Crystal record: Ir2CoNi5Si8 (Pm)

The starting structure is that of NiSi (Pnma), with 1/4 of the Ni replaced by Ir and 1/8 of the Ni replaced by Co in one ordered arrangement.

We optimised the atoms and lattice with plane-wave PBE in VASP, keeping the symmetry. For comparison we relaxed it with the machine-learned potential MACE-MPA-0 and r2SCAN (VASP).

Computing times, on virtual CPUs of a shared server
Method | k-points | Work | Runs | Total CPU time
PBE (VASP) | 6×10×3 | 6 cells of 16 atoms, relaxed | 22 | 3.3 h
r2SCAN (VASP) | 6×10×3 | 2 cells of 16 atoms, relaxed | 10 | 4.7 h
MACE-MPA-0 | n/a | 6 cells of 16 atoms, relaxed, some with phonons and elastic constants | 205 | 3.5 min
This crystal was computed as one of a series. A total includes any relaxation, mostly from another method's geometry, and further runs for band edges, spin states, other properties or references, whose cells and meshes can differ.

The properties listed below are for a state with no moment on Co or Ni. The density of states is a broadened average over interpolated bands, and can be 20% or more from the value at the Fermi level itself. The k-mesh alone can make changes of about 3% in the density of states, so its trend here is hardly resolved.

Method | Formation energy (eV/atom) | Volume per atom (Å³) | Bulk modulus (GPa) | Density of states within 0.4 eV of E_F (states/eV per atom)
PBE | −0.557 | 12.83 | n/a | 0.32
MACE-MPA-0 | −0.560 | 12.70 | 172 | n/a
r2SCAN | n/a | 12.54 | n/a | 0.29

It has no band gap in PBE. The tight-binding model GFN1-xTB disagrees on the volume per atom, giving 14.04 Å³.

At 0 K, MACE-MPA-0 finds a vibration that is very soft or unstable.

The crystal is monoclinic (Pm). Its primitive cell in extended XYZ format, in Å:
16
Lattice="0 5.2602 0 3.3384 0 0 0 -0.0172 -11.6874" pbc="T T T"
Si 1.669 4.294 -3.415
Si 0 0.979 -2.528
Si 1.669 1.665 -5.355
Si 0 3.564 -0.398
Si 1.669 4.328 -9.285
Si 0 0.894 -8.365
Si 1.669 1.621 -11.159
Si 0 3.604 -6.25
Co 0 -0.003 -10.496
Ni 0 2.676 -4.048
Ni 1.669 2.597 -1.811
Ni 0 0.044 -4.728
Ni 0 2.634 -9.938
Ni 1.669 5.228 -6.936
Ir 1.669 5.224 -1.127
Ir 1.669 2.595 -7.66